Crystal record: Na2Cu2HfTe4 (C2/m)

This crystal was built from Na2Cu2ZrS4 (C2/m) by replacing S by Te, then replacing Zr by Hf.

Method
Our DFT code relaxed the cell in r2SCAN, with our DFT code's soft PAW datasets, plane waves to 500 eV, Gaussian smearing of 0.1 eV. A copy was also relaxed with PBEsol (our DFT code) and the machine-learned potential MACE-MPA-0.

Computing times, on virtual CPUs of a shared AMD EPYC server
Method | k-points | One run
r2SCAN (our DFT code) | 8×5×8 | 80 s on 2 CPUs
PBEsol (our DFT code) | 8×5×8 | 1.9 min on 1 CPU
r2SCAN+D3(BJ)-ATM (our DFT code) | 8×5×8 | 86 s on 1 CPU
HSE06 (our DFT code) | 8×5×8 | 54 s on 16 CPUs
MACE-MPA-0 | n/a | under 1 s on 1 CPU
One run is the wall time to compute the 9-atom cell from scratch, at fixed geometry with those k-points, plus any analysis of its bands, orbitals and charges, which differs between methods.

The density of states is a broadened average over interpolated bands, and can be 20% or more from the value at the Fermi level itself.

Properties
Property | r2SCAN | PBEsol | MACE-MPA-0
Formation energy (eV/atom) | −0.745 | −0.598 | −0.641
Volume per atom (Å³) | 25.73 | 24.77 | 25.97
Bulk modulus (GPa) | n/a | 36 | n/a
Density of states at E_F (states/eV per atom) | 0.09 | 0.12 | n/a
Shear modulus (GPa) | n/a | 13 | n/a
Debye temperature from elasticity (K) | n/a | 164 | n/a

It has no band gap in r2SCAN, and the states at the Fermi level are mainly Hf d and Te p. Local-orbital PBEsol in the program CP2K has no result, as its relaxation didn't settle in 14 steps.

Stability
At 0 K, r2SCAN finds no imaginary vibration at the zone centre, though MACE-MPA-0 finds almost no stiffness against one strain.

Structure
The crystal is monoclinic (C2/m). Its primitive cell in POSCAR format:
Na2Cu2HfTe4
1.0
0 4.1185 0
-3.0926 0 7.3712
7.6643 -2.0593 -0.0898
Na Te Cu Hf
2 4 2 1
Direct
0.1352 0.5653 0.2704
0.8648 0.4347 0.7296
0.205 0.2066 0.4101
0.795 0.7934 0.5899
0.4862 0.2448 0.9725
0.5138 0.7552 0.0275
0.3075 0.0058 0.6151
0.6925 0.9942 0.3849
0 0 0